Relaxed structures: InAlSe2

Hydrostatic pressure was applied to InAlSe2. The atoms and the lattice relaxed at each pressure.

InAlSe2 (I-42d), at 0.5 GPa, relaxed in HSE06 (VASP):
{"group": "I-42d", "cell": {"a": 7.222, "c": 8.456}, "sites": [["Al", "4b", 0, 0, 0.5], ["In", "4a", 0, 0, 0], ["Se", "8d", 0.1602, 0.25, 0.625]]}

InAlSe2 (I-42d), at 0.5 GPa, relaxed in PBEsol (VASP):
{"group": "I-42d", "cell": {"a": 7.211, "c": 7.952}, "sites": [["Al", "4b", 0, 0, 0.5], ["In", "4a", 0, 0, 0], ["Se", "8d", 0.1707, 0.25, 0.625]]}

InAlSe2 (I-42d), at 0.5 GPa, relaxed in r2SCAN (VASP):
{"group": "I-42d", "cell": {"a": 7.214, "c": 8.418}, "sites": [["Al", "4b", 0, 0, 0.5], ["In", "4a", 0, 0, 0], ["Se", "8d", 0.1617, 0.25, 0.625]]}

InAlSe2 (I-42d), at 1 GPa, relaxed in HSE06 (VASP):
{"group": "I-42d", "cell": {"a": 7.216, "c": 8.306}, "sites": [["Al", "4b", 0, 0, 0.5], ["In", "4a", 0, 0, 0], ["Se", "8d", 0.1618, 0.25, 0.625]]}

InAlSe2 (I-42d), at 1 GPa, relaxed in PBEsol (VASP):
{"group": "I-42d", "cell": {"a": 7.201, "c": 7.832}, "sites": [["Al", "4b", 0, 0, 0.5], ["In", "4a", 0, 0, 0], ["Se", "8d", 0.1722, 0.25, 0.625]]}

InAlSe2 (I-42d), at 1 GPa, relaxed in r2SCAN (VASP):
{"group": "I-42d", "cell": {"a": 7.206, "c": 8.288}, "sites": [["Al", "4b", 0, 0, 0.5], ["In", "4a", 0, 0, 0], ["Se", "8d", 0.1632, 0.25, 0.625]]}

InAlSe2 (I-42d), at 2 GPa, relaxed in HSE06 (VASP):
{"group": "I-42d", "cell": {"a": 7.199, "c": 8.059}, "sites": [["Al", "4b", 0, 0, 0.5], ["In", "4a", 0, 0, 0], ["Se", "8d", 0.1647, 0.25, 0.625]]}

InAlSe2 (I-42d), at 2 GPa, relaxed in PBEsol (VASP):
{"group": "I-42d", "cell": {"a": 7.179, "c": 7.63}, "sites": [["Al", "4b", 0, 0, 0.5], ["In", "4a", 0, 0, 0], ["Se", "8d", 0.1749, 0.25, 0.625]]}

InAlSe2 (I-42d), at 2 GPa, relaxed in r2SCAN (VASP):
{"group": "I-42d", "cell": {"a": 7.188, "c": 8.062}, "sites": [["Al", "4b", 0, 0, 0.5], ["In", "4a", 0, 0, 0], ["Se", "8d", 0.1659, 0.25, 0.625]]}
